Relaxed structures: Rh2Ir3Pt3

In Rh2Ir3Pt3, every Ir atom was replaced by Cu, Zn or Pd. Each began in the structure of Rh2Ir3Pt3, and the atoms and the lattice relaxed within its symmetry.

Rh2Cu3Pt3 (C222), relaxed in PBEsol:
{"group": "C222", "cell": {"a": 5.339, "b": 7.518, "c": 5.346}, "sites": [["Cu", "2b", 0, 0.5, 0], ["Cu", "4k", 0.25, 0.25, 0.2489], ["Pt", "2d", 0, 0, 0.5], ["Pt", "4k", 0.25, 0.25, 0.7575], ["Rh", "2a", 0, 0, 0], ["Rh", "2c", 0, 0.5, 0.5]]}

Rh2Cu3Pt3 (C222), relaxed in r2SCAN+SOC:
{"group": "C222", "cell": {"a": 5.366, "b": 7.554, "c": 5.375}, "sites": [["Cu", "2b", 0, 0.5, 0], ["Cu", "4k", 0.25, 0.25, 0.2488], ["Pt", "2d", 0, 0, 0.5], ["Pt", "4k", 0.25, 0.25, 0.7577], ["Rh", "2a", 0, 0, 0], ["Rh", "2c", 0, 0.5, 0.5]]}

Rh2Zn3Pt3 (C222), relaxed in PBEsol:
{"group": "C222", "cell": {"a": 5.47, "b": 7.577, "c": 5.412}, "sites": [["Pt", "2d", 0, 0, 0.5], ["Pt", "4k", 0.25, 0.25, 0.7676], ["Rh", "2a", 0, 0, 0], ["Rh", "2c", 0, 0.5, 0.5], ["Zn", "2b", 0, 0.5, 0], ["Zn", "4k", 0.25, 0.25, 0.2626]]}

Rh2Zn3Pt3 (C222), relaxed in r2SCAN+SOC:
{"group": "C222", "cell": {"a": 5.499, "b": 7.604, "c": 5.441}, "sites": [["Pt", "2d", 0, 0, 0.5], ["Pt", "4k", 0.25, 0.25, 0.7683], ["Rh", "2a", 0, 0, 0], ["Rh", "2c", 0, 0.5, 0.5], ["Zn", "2b", 0, 0.5, 0], ["Zn", "4k", 0.25, 0.25, 0.2637]]}

Rh2Pd3Pt3 (C222), relaxed in PBEsol:
{"group": "C222", "cell": {"a": 5.473, "b": 7.697, "c": 5.483}, "sites": [["Pd", "2b", 0, 0.5, 0], ["Pd", "4k", 0.25, 0.25, 0.2494], ["Pt", "2d", 0, 0, 0.5], ["Pt", "4k", 0.25, 0.25, 0.7495], ["Rh", "2a", 0, 0, 0], ["Rh", "2c", 0, 0.5, 0.5]]}

Rh2Pd3Pt3 (C222), relaxed in r2SCAN+SOC:
{"group": "C222", "cell": {"a": 5.512, "b": 7.744, "c": 5.519}, "sites": [["Pd", "2b", 0, 0.5, 0], ["Pd", "4k", 0.25, 0.25, 0.2493], ["Pt", "2d", 0, 0, 0.5], ["Pt", "4k", 0.25, 0.25, 0.749], ["Rh", "2a", 0, 0, 0], ["Rh", "2c", 0, 0.5, 0.5]]}

Rh2Cu3Pt3 (C222), held on the lattice of Rh2Ir3Pt3, relaxed in r2SCAN:
{"group": "C222", "cell": {"a": 5.462, "b": 7.741, "c": 5.469}, "sites": [["Cu", "2b", 0, 0.5, 0], ["Cu", "4k", 0.25, 0.25, 0.2495], ["Pt", "2d", 0, 0, 0.5], ["Pt", "4k", 0.25, 0.25, 0.7573], ["Rh", "2a", 0, 0, 0], ["Rh", "2c", 0, 0.5, 0.5]]}

Rh2Cu3Pt3 (C222), held on the lattice of Rh2Ir3Pt3, relaxed in PBEsol:
{"group": "C222", "cell": {"a": 5.437, "b": 7.703, "c": 5.443}, "sites": [["Cu", "2b", 0, 0.5, 0], ["Cu", "4k", 0.25, 0.25, 0.249], ["Pt", "2d", 0, 0, 0.5], ["Pt", "4k", 0.25, 0.25, 0.7561], ["Rh", "2a", 0, 0, 0], ["Rh", "2c", 0, 0.5, 0.5]]}

Rh2Cu3Pt3 (C222), held on the lattice of Rh2Ir3Pt3, relaxed in r2SCAN+SOC:
{"group": "C222", "cell": {"a": 5.465, "b": 7.747, "c": 5.468}, "sites": [["Cu", "2b", 0, 0.5, 0], ["Cu", "4k", 0.25, 0.25, 0.2489], ["Pt", "2d", 0, 0, 0.5], ["Pt", "4k", 0.25, 0.25, 0.7563], ["Rh", "2a", 0, 0, 0], ["Rh", "2c", 0, 0.5, 0.5]]}
